Computed properties of Au3Sn3Bi (R-3)

The starting structure is a calculated one from the Alexandria database (agm005979572).

We optimised the atoms and lattice with plane-wave r2SCAN in our DFT code, keeping the symmetry. We then ran the hybrid HSE06 (our DFT code) on the result. For comparison we relaxed it with PBEsol (our DFT code) and the machine-learned potential SevenNet-l3i5.

Computing times, on virtual CPUs of a shared Intel Xeon server
Method | k-points | One run
r2SCAN (our DFT code) | 5×5×5 | 3 min on 2 CPUs
r2SCAN (VASP) | 5×5×5 | not given
PBEsol (our DFT code) | 5×5×5 | 1.9 min on 2 CPUs
TM (VASP) | 5×5×5 | not given
r2SCAN+SOC (our DFT code) | 5×5×5 | 2.2 min on 8 CPUs
HSE06 (our DFT code) | 5×5×5 | 3.2 min on 12 CPUs
HISS (our DFT code) | 5×5×5 | 2.7 min on 12 CPUs
SevenNet-l3i5 | n/a | under 1 s on 1 CPU
One run is the wall time to compute the 14-atom cell from scratch, at fixed geometry with those k-points, plus any analysis of its bands, orbitals and charges, which differs between methods.

HSE06 tends to make a metal's bands too wide and its moments too large, so a GGA is often nearer to measurement. The density of states is a broadened average over interpolated bands, and can be 20% or more from the value at the Fermi level itself.

{"space_group": "R-3 (No. 148, hexagonal axes)", "abc_angstrom": [8.242, 8.242, 18.854], "angles": [90, 90, 120], "sites": [["Sn", "18f", 0.0267, 0.3662, 0.2672], ["Au", "18f", 0.3384, 0.0241, 0.0832], ["Bi", "6c", 0, 0, 0.1677]]}

Property | Method and value
Formation energy (eV/atom) | r2SCAN gives −0.004, PBEsol gives −0.080, SevenNet-l3i5 gives −0.102
Volume per atom (Å³) | r2SCAN gives 26.41, PBEsol gives 25.51, SevenNet-l3i5 gives 27.49
Bulk modulus (GPa) | PBEsol gives 69, SevenNet-l3i5 gives 51
Density of states within 0.4 eV of E_F (states/eV per atom) | r2SCAN gives 0.40, HSE06 gives 0.36, PBEsol gives 0.40
Highest phonon at Γ (cm⁻¹) | PBEsol gives 148, SevenNet-l3i5 gives 141

It has no band gap in r2SCAN. It has none in HSE06 or HISS either.

At 0 K, SevenNet-l3i5 finds no imaginary vibration at the zone centre.